Relaxed structures: Ca2Ga2O5

In Ca2Ga2O5, one Ga atom in 8 (6-fold site) was replaced by P or Cu. All runs used one cell of 36 atoms, in which the atoms and the lattice relaxed.

Ca2Ga2O5 (Ima2), relaxed in r2SCAN+SOC:
{"group": "Ima2", "cell": {"a": 14.583, "b": 5.57, "c": 5.351}, "sites": [["Ca", "8c", 0.1071, 0.0277, 0.5033], ["Ga", "4a", 0, 0, 0.0149], ["Ga", "4b", 0.25, 0.5707, 0.4679], ["O", "4b", 0.25, 0.6236, 0.1178], ["O", "8c", 0.0142, 0.7458, 0.2633], ["O", "8c", 0.1411, 0.07, 0.0454]]}

P substituting for Ga (6-fold site) in Ca2Ga2O5 (Ima2), 1 in 8, relaxed in HSE06:
36
Lattice="-0.0236 5.6967 5.4897 0.0768 -5.6407 5.431 7.1916 2.7556 -2.6795" pbc="T T T"
O 4.524 2.005 -0.631
Ca 1.573 0.152 -0.125
Ca 5.679 0.216 -0.079
O 7.192 3.909 1.425
O 3.625 3.593 2
O 3.656 -2.064 2.066
O 5.118 0.54 2.31
Ca 1.484 2.744 2.507
O 5.3 5.913 2.506
O 1.91 0.368 2.603
Ga 7.13 -0.012 2.727
Ga 3.662 -0.407 2.908
Ca 5.598 2.728 2.933
Ca 5.777 -3.028 3.046
P 0.289 -0.031 2.991
Ga 3.66 5.252 2.95
O 0.271 4.19 3.901
O 0.551 -1.32 3.961
O 6.747 -1.153 4.104
O 7.042 4.248 4.125
O 3.636 -0.733 4.759
O 3.628 4.874 4.796
O 2.123 2.359 5.218
O 5.168 2.392 5.274
Ga 0.167 2.849 5.38
O 1.872 -3.178 5.516
Ga 7.123 2.807 5.468
Ga 3.546 -2.453 5.569
Ca 5.649 0.163 5.58
Ca 1.687 0.188 5.676
Ga 3.624 3.254 5.708
O 0.408 4.165 6.63
O 0.163 -1.237 6.655
O 7.041 4.186 6.838
O 2.178 0.456 8.003
Ca 1.579 2.65 8.135

P substituting for Ga (6-fold site) in Ca2Ga2O5 (Ima2), 1 in 8, relaxed in PBEsol:
36
Lattice="-0.0171 5.6732 5.4277 0.0543 -5.6447 5.398 7.1742 2.776 -2.6737" pbc="T T T"
O 4.596 2.036 -0.614
Ca 1.541 0.156 -0.056
Ca 5.661 0.198 -0.087
O 7.111 3.981 1.344
O 3.614 3.573 2
O 3.63 -2.094 2.065
O 5.107 0.536 2.284
O 1.905 0.385 2.533
Ca 1.506 2.742 2.533
O 5.273 5.946 2.467
Ga 7.098 -0.012 2.695
Ca 5.715 -3.039 2.949
Ga 3.638 -0.404 2.871
P 0.24 -0.019 2.9
Ca 5.597 2.708 2.862
Ga 3.641 5.255 2.919
O 0.271 4.226 3.918
O 0.494 -1.276 3.954
O 7.013 4.227 4.045
O 6.772 -1.206 4.06
O 3.624 -0.714 4.733
O 3.595 4.896 4.777
O 2.113 2.332 5.06
O 5.148 2.372 5.19
Ga 0.166 2.823 5.339
O 1.872 -3.192 5.381
Ga 7.117 2.81 5.404
Ga 3.54 -2.448 5.526
Ca 5.645 0.153 5.517
Ca 1.658 0.177 5.597
Ga 3.595 3.23 5.629
O 0.179 -1.295 6.634
O 0.426 4.113 6.636
O 6.979 4.203 6.747
O 2.133 0.452 7.91
Ca 1.577 2.636 8.15

P substituting for Ga (6-fold site) in Ca2Ga2O5 (Ima2), 1 in 8, relaxed in r2SCAN:
36
Lattice="-0.0204 5.6868 5.4647 0.0718 -5.6394 5.4151 7.173 2.7601 -2.6727" pbc="T T T"
O 4.496 1.995 -0.68
Ca 1.559 0.154 -0.062
Ca 5.674 0.219 -0.099
O 7.139 3.961 1.379
O 3.626 3.592 1.985
O 3.638 -2.066 2.058
O 5.102 0.548 2.294
Ca 1.5 2.753 2.531
O 5.296 5.911 2.51
O 1.894 0.378 2.564
Ga 7.101 -0.014 2.719
Ga 3.644 -0.397 2.887
Ca 5.588 2.725 2.918
Ga 3.652 5.254 2.944
Ca 5.735 -3.04 2.96
P 0.257 -0.023 2.969
O 0.271 4.229 3.937
O 0.54 -1.276 3.988
O 6.737 -1.197 4.069
O 7.035 4.218 4.087
O 3.631 -0.726 4.737
O 3.613 4.872 4.786
O 2.124 2.342 5.118
O 5.157 2.38 5.269
Ga 0.181 2.833 5.369
O 1.865 -3.168 5.465
Ga 3.545 -2.452 5.538
Ga 7.117 2.808 5.452
Ca 5.651 0.143 5.559
Ca 1.681 0.174 5.652
Ga 3.604 3.24 5.676
O 0.162 -1.279 6.669
O 0.439 4.115 6.654
O 7.005 4.213 6.792
O 2.164 0.45 7.963
Ca 1.593 2.644 8.182

P substituting for Ga (6-fold site) in Ca2Ga2O5 (Ima2), 1 in 8, relaxed in r2SCAN+SOC:
36
Lattice="-0.0202 5.6868 5.4655 0.072 -5.639 5.4155 7.1726 2.7599 -2.6727" pbc="T T T"
O 4.494 1.995 -0.681
Ca 1.559 0.155 -0.063
Ca 5.673 0.22 -0.098
O 7.139 3.961 1.38
O 3.626 3.592 1.985
O 3.638 -2.065 2.058
O 5.102 0.549 2.294
Ca 1.5 2.753 2.532
O 5.296 5.91 2.51
O 1.894 0.378 2.564
Ga 7.101 -0.014 2.72
Ga 3.644 -0.397 2.887
Ca 5.588 2.725 2.919
Ga 3.652 5.254 2.945
Ca 5.734 -3.04 2.96
P 0.257 -0.023 2.97
O 0.272 4.229 3.938
O 0.541 -1.276 3.989
O 6.737 -1.198 4.07
O 7.035 4.218 4.088
O 3.631 -0.725 4.737
O 3.613 4.872 4.787
O 2.124 2.342 5.12
O 5.157 2.38 5.27
Ga 0.181 2.833 5.37
O 1.865 -3.167 5.465
Ga 3.545 -2.452 5.539
Ga 7.117 2.809 5.453
Ca 5.651 0.143 5.559
Ca 1.681 0.174 5.653
Ga 3.604 3.24 5.677
O 0.162 -1.279 6.67
O 0.438 4.116 6.655
O 7.005 4.213 6.793
O 2.165 0.45 7.964
Ca 1.593 2.645 8.183

Cu substituting for Ga (6-fold site) in Ca2Ga2O5 (Ima2), 1 in 8, relaxed in HSE06:
36
Lattice="-0.0149 5.5325 5.303 0.014 -5.5361 5.3067 7.4084 2.7494 -2.654" pbc="T T T"
O 5.038 2.228 -0.365
Ca 1.633 0.167 0.041
Ca 5.804 0.158 -0.022
O 7.213 4.041 1.229
O 0.206 -1.345 1.306
O 3.736 -2.109 2.036
O 3.687 3.456 2.011
O 2.374 0.525 2.248
O 5.341 5.846 2.399
O 5.447 0.326 2.476
Cu 0.005 0.002 2.586
Ga 7.407 -0.03 2.586
Ca 1.606 2.587 2.635
Ca 5.8 2.611 2.616
Ga 3.793 -0.388 2.805
Ga 3.695 5.148 2.817
O 0.209 -1.288 3.866
O 0.189 4.142 3.924
O 7.21 4.172 3.897
O 7.211 -1.441 3.975
O 3.693 -0.674 4.677
O 3.698 4.817 4.672
O 5.306 2.355 5.043
O 1.964 -3.075 5.065
O 2.063 2.396 5.111
Ga 7.398 2.743 5.243
Ga 0.001 2.774 5.233
Ca 1.589 0.141 5.289
Ca 5.817 0.111 5.288
Ga 3.617 -2.394 5.456
Ga 3.708 3.127 5.474
O 0.209 -1.396 6.563
O 7.186 4.101 6.567
O 2.104 0.39 7.735
Ca 1.588 2.631 7.932
Ca 5.792 2.573 8.022

Cu substituting for Ga (6-fold site) in Ca2Ga2O5 (Ima2), 1 in 8, relaxed in PBEsol:
36
Lattice="-0.0144 5.5395 5.2846 0.0132 -5.5413 5.2864 7.3716 2.7527 -2.644" pbc="T T T"
O 5.032 2.228 -0.362
Ca 1.619 0.162 0.044
Ca 5.778 0.165 -0.016
O 7.159 4.053 1.245
O 0.215 -1.359 1.3
O 3.72 -2.125 2.039
O 3.664 3.447 2.022
O 2.346 0.528 2.231
O 5.311 5.875 2.372
O 5.416 0.349 2.451
Cu 0.006 0.002 2.582
Ga 7.372 -0.028 2.576
Ca 1.593 2.583 2.631
Ca 5.77 2.614 2.599
Ga 3.769 -0.389 2.791
Ga 3.671 5.158 2.807
O 0.233 -1.298 3.869
O 0.206 4.155 3.914
O 7.155 4.18 3.891
O 7.16 -1.426 3.96
O 3.674 -0.663 4.672
O 3.681 4.843 4.672
O 1.96 -3.106 5.024
O 5.287 2.342 5
O 2.054 2.385 5.077
Ga 7.361 2.748 5.224
Ga -0.003 2.777 5.215
Ca 1.582 0.146 5.264
Ca 5.785 0.111 5.269
Ga 3.602 -2.398 5.437
Ga 3.696 3.131 5.448
O 0.232 -1.401 6.543
O 7.126 4.099 6.551
O 2.083 0.41 7.691
Ca 1.584 2.639 7.902
Ca 5.767 2.579 8.001

Cu substituting for Ga (6-fold site) in Ca2Ga2O5 (Ima2), 1 in 8, relaxed in r2SCAN:
36
Lattice="-0.0164 5.5311 5.2885 0.0156 -5.5327 5.2902 7.4142 2.7456 -2.6456" pbc="T T T"
O 5.058 2.236 -0.345
Ca 1.63 0.16 0.032
Ca 5.811 0.153 -0.027
O 7.218 4.047 1.237
O 3.742 -2.116 2.038
O 3.687 3.447 2.02
O 2.363 0.513 2.252
O 5.342 5.843 2.398
O 5.449 0.322 2.47
Cu 0.006 0.001 2.577
Ga 7.416 -0.029 2.574
Ca 1.601 2.588 2.62
Ca 5.802 2.61 2.594
Ga 3.794 -0.391 2.798
Ga 3.694 5.147 2.813
O 0.214 -1.302 3.861
O 0.187 4.143 3.909
O 7.213 4.168 3.889
O 7.219 -1.429 3.956
O 3.697 -0.67 4.672
O 3.701 4.825 4.671
O 5.313 2.356 5.029
O 1.972 -3.077 5.053
O 2.064 2.401 5.099
Ga 7.403 2.741 5.224
Ga -0.003 2.772 5.215
Ca 1.591 0.141 5.259
Ca 5.82 0.106 5.265
Ga 3.624 -2.394 5.445
Ga 3.712 3.125 5.458
O 0.211 -1.392 6.541
O 7.191 4.094 6.551
O 0.188 4.179 6.579
O 2.101 0.39 7.716
Ca 1.592 2.636 7.9
Ca 5.8 2.577 7.993

Cu substituting for Ga (6-fold site) in Ca2Ga2O5 (Ima2), 1 in 8, relaxed in r2SCAN+SOC:
36
Lattice="-0.0163 5.5309 5.2881 0.0153 -5.5328 5.29 7.4138 2.7459 -2.6456" pbc="T T T"
O 5.058 2.236 -0.346
Ca 1.63 0.16 0.032
Ca 5.811 0.153 -0.027
O 7.217 4.049 1.235
O 3.742 -2.116 2.038
O 3.687 3.448 2.019
O 2.363 0.514 2.252
O 5.342 5.843 2.397
O 5.449 0.322 2.47
Cu 0.006 0.002 2.577
Ga 7.415 -0.029 2.574
Ca 1.602 2.588 2.621
Ca 5.802 2.61 2.594
Ga 3.794 -0.39 2.797
Ga 3.694 5.147 2.812
O 0.213 -1.301 3.863
O 0.187 4.144 3.91
O 7.213 4.166 3.887
O 7.219 -1.431 3.954
O 3.697 -0.67 4.672
O 3.7 4.825 4.671
O 5.313 2.356 5.028
O 1.971 -3.077 5.052
O 2.064 2.4 5.098
Ga 7.402 2.742 5.223
Ga -0.003 2.772 5.215
Ca 1.591 0.141 5.259
Ca 5.82 0.106 5.265
Ga 3.623 -2.394 5.444
Ga 3.712 3.125 5.457
O 0.211 -1.393 6.541
O 7.191 4.096 6.549
O 0.188 4.177 6.58
O 2.101 0.39 7.715
Ca 1.592 2.636 7.9
Ca 5.799 2.577 7.992
